Relaxed structures: TaNb2C3

Biaxial strain was applied to TaNb2C3 in the (001) plane. Positive strain is tensile. Indices refer to the conventional cell of the ordered crystal (Immm). On the cubic axes of the simpler crystal in which Nb and Ta aren't told apart, (001) is of the type {110}. The atoms and the rest of the lattice relaxed, so that the only stress is the imposed one.

TaNb2C3 (Immm), +0.5% biaxial strain in the (001) plane, relaxed in PBE (VASP):
{"group": "C2/m", "cell": {"a": 5.511, "b": 9.488, "c": 3.187, "beta": 125.31}, "sites": [["C", "2a", 0, 0, 0], ["C", "4g", 0, 0.3355, 0], ["Nb", "4h", 0, 0.1682, 0.5], ["Ta", "2d", 0, 0.5, 0.5]]}

TaNb2C3 (Immm), +1% biaxial strain in the (001) plane, relaxed in PBE (VASP):
{"group": "C2/m", "cell": {"a": 5.539, "b": 9.462, "c": 3.202, "beta": 125.31}, "sites": [["C", "2a", 0, 0, 0], ["C", "4g", 0, 0.3355, 0], ["Nb", "4h", 0, 0.168, 0.5], ["Ta", "2d", 0, 0.5, 0.5]]}

TaNb2C3 (Immm), +1.5% biaxial strain in the (001) plane, relaxed in PBE (VASP):
{"group": "C2/m", "cell": {"a": 5.566, "b": 9.436, "c": 3.218, "beta": 125.31}, "sites": [["C", "2a", 0, 0, 0], ["C", "4g", 0, 0.3354, 0], ["Nb", "4h", 0, 0.168, 0.5], ["Ta", "2d", 0, 0.5, 0.5]]}

TaNb2C3 (Immm), +1.5% biaxial strain in the (001) plane, other dimensions held, relaxed in PBE (VASP):
{"group": "C2/m", "cell": {"a": 5.566, "b": 9.516, "c": 3.218, "beta": 125.31}, "sites": [["C", "2a", 0, 0, 0], ["C", "4g", 0, 0.3356, 0], ["Nb", "4h", 0, 0.1682, 0.5], ["Ta", "2d", 0, 0.5, 0.5]]}
